Relaxed structures: HfTaW6S12Se4

Hydrostatic pressure was applied to HfTaW6S12Se4. The atoms and the lattice relaxed at each pressure.

HfTaW6S12Se4 (Imm2), relaxed in r2SCAN+D3(BJ):
{"group": "Imm2", "cell": {"a": 3.251, "b": 50.235, "c": 5.63}, "sites": [["Hf", "2b", 0, 0.5, 0.3278], ["S", "4d", 0, 0.0972, 0.3332], ["S", "4d", 0, 0.1582, 0.3333], ["S", "4d", 0, 0.2195, 0.6667], ["S", "4d", 0, 0.2805, 0.6667], ["S", "4d", 0, 0.3418, 0.3332], ["S", "4d", 0, 0.4028, 0.3334], ["Se", "4d", 0, 0.0358, 0.6625], ["Se", "4d", 0, 0.4657, 0.671], ["Ta", "2a", 0, 0, 0.3388], ["W", "4d", 0, 0.1277, 0.6666], ["W", "4d", 0, 0.25, 0.3334], ["W", "4d", 0, 0.3723, 0.6666]]}

HfTaW6S12Se4 (Imm2), at 0.5 GPa, relaxed in r2SCAN+D3(BJ):
{"group": "Imm2", "cell": {"a": 3.247, "b": 49.829, "c": 5.621}, "sites": [["Hf", "2b", 0, 0.5, 0.6724], ["S", "4d", 0, 0.097, 0.6669], ["S", "4d", 0, 0.1586, 0.6667], ["S", "4d", 0, 0.2192, 0.3333], ["S", "4d", 0, 0.2808, 0.3333], ["S", "4d", 0, 0.3414, 0.6668], ["S", "4d", 0, 0.403, 0.6666], ["Se", "4d", 0, 0.0361, 0.3373], ["Se", "4d", 0, 0.4654, 0.3289], ["Ta", "2a", 0, 0, 0.6612], ["W", "4d", 0, 0.1278, 0.3334], ["W", "4d", 0, 0.25, 0.6666], ["W", "4d", 0, 0.3722, 0.3334]]}

HfTaW6S12Se4 (Imm2), at 0.5 GPa, relaxed in rVV10:
{"group": "Imm2", "cell": {"a": 3.291, "b": 50.215, "c": 5.695}, "sites": [["Hf", "2b", 0, 0.5, 0.6725], ["S", "4d", 0, 0.097, 0.6669], ["S", "4d", 0, 0.1591, 0.6668], ["S", "4d", 0, 0.219, 0.3332], ["S", "4d", 0, 0.281, 0.3332], ["S", "4d", 0, 0.3409, 0.6668], ["S", "4d", 0, 0.403, 0.6666], ["Se", "4d", 0, 0.0367, 0.337], ["Se", "4d", 0, 0.4649, 0.3288], ["Ta", "2a", 0, 0, 0.6617], ["W", "4d", 0, 0.1281, 0.3334], ["W", "4d", 0, 0.25, 0.6666], ["W", "4d", 0, 0.3719, 0.3334]]}

HfTaW6S12Se4 (Imm2), at 1 GPa, relaxed in r2SCAN+D3(BJ):
{"group": "Imm2", "cell": {"a": 3.242, "b": 49.492, "c": 5.612}, "sites": [["Hf", "2b", 0, 0.5, 0.6724], ["S", "4d", 0, 0.0968, 0.6669], ["S", "4d", 0, 0.1588, 0.6667], ["S", "4d", 0, 0.219, 0.3333], ["S", "4d", 0, 0.281, 0.3333], ["S", "4d", 0, 0.3412, 0.6668], ["S", "4d", 0, 0.4032, 0.6666], ["Se", "4d", 0, 0.0364, 0.3373], ["Se", "4d", 0, 0.4652, 0.329], ["Ta", "2a", 0, 0, 0.6612], ["W", "4d", 0, 0.1278, 0.3334], ["W", "4d", 0, 0.25, 0.6666], ["W", "4d", 0, 0.3722, 0.3334]]}

HfTaW6S12Se4 (Imm2), at 1 GPa, relaxed in rVV10:
{"group": "Imm2", "cell": {"a": 3.285, "b": 49.901, "c": 5.685}, "sites": [["Hf", "2b", 0, 0.5, 0.3275], ["S", "4d", 0, 0.0969, 0.333], ["S", "4d", 0, 0.1593, 0.3332], ["S", "4d", 0, 0.2188, 0.6667], ["S", "4d", 0, 0.2812, 0.6667], ["S", "4d", 0, 0.3407, 0.3331], ["S", "4d", 0, 0.4031, 0.3333], ["Se", "4d", 0, 0.037, 0.6632], ["Se", "4d", 0, 0.4647, 0.6713], ["Ta", "2a", 0, 0, 0.3384], ["W", "4d", 0, 0.1281, 0.6666], ["W", "4d", 0, 0.25, 0.3333], ["W", "4d", 0, 0.3719, 0.6665]]}

HfTaW6S12Se4 (Imm2), at 2 GPa, relaxed in r2SCAN+D3(BJ):
{"group": "Imm2", "cell": {"a": 3.232, "b": 48.941, "c": 5.595}, "sites": [["Hf", "2b", 0, 0.5, 0.3277], ["S", "4d", 0, 0.0965, 0.3331], ["S", "4d", 0, 0.1593, 0.3333], ["S", "4d", 0, 0.2186, 0.6668], ["S", "4d", 0, 0.2814, 0.6668], ["S", "4d", 0, 0.3407, 0.3332], ["S", "4d", 0, 0.4035, 0.3335], ["Se", "4d", 0, 0.0368, 0.6626], ["Se", "4d", 0, 0.4648, 0.6708], ["Ta", "2a", 0, 0, 0.3387], ["W", "4d", 0, 0.1279, 0.6667], ["W", "4d", 0, 0.25, 0.3334], ["W", "4d", 0, 0.3721, 0.6666]]}

HfTaW6S12Se4 (Imm2), at 2 GPa, relaxed in rVV10:
{"group": "Imm2", "cell": {"a": 3.275, "b": 49.377, "c": 5.666}, "sites": [["Hf", "2b", 0, 0.5, 0.3273], ["S", "4d", 0, 0.0966, 0.333], ["S", "4d", 0, 0.1598, 0.3332], ["S", "4d", 0, 0.2184, 0.6668], ["S", "4d", 0, 0.2816, 0.6668], ["S", "4d", 0, 0.3402, 0.3331], ["S", "4d", 0, 0.4034, 0.3334], ["Se", "4d", 0, 0.0374, 0.6632], ["Se", "4d", 0, 0.4643, 0.6712], ["Ta", "2a", 0, 0, 0.3382], ["W", "4d", 0, 0.1282, 0.6666], ["W", "4d", 0, 0.25, 0.3334], ["W", "4d", 0, 0.3718, 0.6666]]}
